Cu6ZnO8 (Fm-3m)

The starting structure is a calculated one, made by putting other elements into a structure from the Materials Project or the Crystallography Open Database and relaxing it with the learned potential PET-OMat.

Method
We optimised the atoms and lattice with plane-wave r2SCAN in VASP, keeping the symmetry. For comparison we relaxed it with PBEsol (VASP) and the machine-learned potential SevenNet-l3i5.

Computing times, on virtual CPUs of a shared AMD EPYC server
Method | k-points | One run
r2SCAN (VASP) | 6×6×6 | not given
r2SCAN (GPAW) | 6×6×6 | 3.6 min on 8 CPUs
PBEsol (VASP) | 6×6×6 | not given
rSCAN (VASP) | 6×6×6 | not given
OFR2 (VASP) | 6×6×6 | not given
SevenNet-l3i5 | n/a | 1 s on 1 CPU
PBEsol+DMFT (w2dynamics) | 6×6×6 | not given
One run is the wall time to compute the 15-atom cell from scratch, at fixed geometry with those k-points, plus any analysis of its bands, orbitals and charges, which differs between methods. DMFT's k-points and times are for primitive cells, which can have fewer atoms, and one run covers its bands and all the iterations of its loop.

The density of states is a broadened average over interpolated bands, and can be 20% or more from the value at the Fermi level itself. The k-mesh alone can make changes of about 3% in the density of states, so its trend here is hardly resolved.

Structure
The crystal is cubic (Fm-3m). Its primitive cell in extended XYZ format, in Å:
15
Lattice="5.2098 1.8419 3.1903 5.2098 -3.6839 0 5.2098 1.8419 -3.1903" pbc="T T T"
O 2.215 0 0
O 13.414 0 0
O 11.158 -0.798 -1.382
O 4.471 0.798 1.382
O 4.471 0.798 -1.382
O 11.158 -0.798 1.382
O 11.158 1.596 0
O 4.471 -1.596 0
Cu 2.605 0.921 1.595
Cu 5.21 1.842 0
Cu 5.21 -0.921 -1.595
Cu 2.605 -1.842 0
Cu 5.21 -0.921 1.595
Cu 2.605 0.921 -1.595
Zn 0 0 0

Stability
At 0 K, SevenNet-l3i5 finds no imaginary vibration at the zone centre.

Properties
Property | r2SCAN | PBEsol | SevenNet-l3i5
Formation energy (eV/atom) | −0.812 | −0.718 | −0.663
Volume per atom (Å³) | 12.25 | 12.18 | 12.64
Bulk modulus (GPa) | n/a | n/a | 141
Density of states within 0.4 eV of E_F (states/eV per atom) | 0.46 | 0.47 | n/a

It has no band gap in r2SCAN, and the states at the Fermi level are mainly Cu d and O p. In GPAW, r2SCAN gives a formation energy of −0.741 eV/atom. Dynamical mean-field theory (PBEsol+DMFT in w2dynamics; U = 9.4 eV and J = 0.98 eV on Cu d; a static U of 8 eV on O p) describes the paramagnet at 600 K. Such results depend on U and J, and some true Mott insulators stay metals. The paramagnet is a metal whose quasiparticles are damped, so its mass enhancement is rough. It has a mass enhancement of 2.9 and no large unscreened d moment.